Relaxed structures: CuSn3O4

In CuSn3O4, one Cu atom in 4 was replaced by Li or Bi. All runs used one cell of 32 atoms, in which the atoms and the lattice relaxed.

Li substituting for Cu in CuSn3O4 (P4mm), 1 in 4, relaxed in rev-vdW-DF2 (VASP):
{"group": "I4mm", "cell": {"a": 7.675, "c": 18.027}, "sites": [["Cu", "2a", 0, 0, 0.5307], ["Cu", "4b", 0, 0.5, 0.0296], ["Li", "2a", 0, 0, 0.0429], ["O", "8d", 0, 0.2482, 0.5129], ["O", "8d", 0, 0.2496, 0.7477], ["O", "8d", 0, 0.2503, 0.248], ["O", "8d", 0, 0.2542, 0.0129], ["Sn", "2a", 0, 0, 0.3128], ["Sn", "2a", 0, 0, 0.8119], ["Sn", "4b", 0, 0.5, 0.3122], ["Sn", "8c", 0.2442, 0.2442, 0.951], ["Sn", "8c", 0.2498, 0.2498, 0.6822]]}

Bi substituting for Cu in CuSn3O4 (P4mm), 1 in 4, relaxed in rev-vdW-DF2 (VASP):
{"group": "I4mm", "cell": {"a": 7.722, "c": 18.904}, "sites": [["Bi", "2a", 0, 0, 0.0674], ["Cu", "2a", 0, 0, 0.5228], ["Cu", "4b", 0, 0.5, 0.029], ["O", "8d", 0, 0.249, 0.5075], ["O", "8d", 0, 0.2491, 0.0068], ["O", "8d", 0, 0.2495, 0.7491], ["O", "8d", 0, 0.2502, 0.251], ["Sn", "2a", 0, 0, 0.3129], ["Sn", "2a", 0, 0, 0.8121], ["Sn", "4b", 0, 0.5, 0.3123], ["Sn", "8c", 0.2476, 0.2476, 0.4466], ["Sn", "8c", 0.2498, 0.2498, 0.6895]]}
